Relaxed structures: Cr3C2

In Cr3C2, every Cr atom was replaced by V, Fe, Nb or Mo. Each began in the structure of Cr3C2, and the atoms and the lattice relaxed within its symmetry.

Mo3C2 (Pnma), relaxed in PBE:
{"group": "Pnma", "cell": {"a": 6.053, "b": 2.961, "c": 12.621}, "sites": [["C", "4c", 0.0969, 0.75, 0.799], ["C", "4c", 0.2207, 0.75, 0.0544], ["Mo", "4c", 0.0346, 0.75, 0.5968], ["Mo", "4c", 0.1378, 0.25, 0.9325], ["Mo", "4c", 0.1806, 0.75, 0.2299]]}

Mo3C2 (Pnma), held on the lattice of Cr3C2, relaxed in PBE:
{"group": "Pnma", "cell": {"a": 5.48, "b": 2.788, "c": 11.462}, "sites": [["C", "4c", 0.0821, 0.75, 0.8005], ["C", "4c", 0.2414, 0.75, 0.0518], ["Mo", "4c", 0.0098, 0.75, 0.5999], ["Mo", "4c", 0.132, 0.25, 0.9336], ["Mo", "4c", 0.1888, 0.75, 0.2286]]}
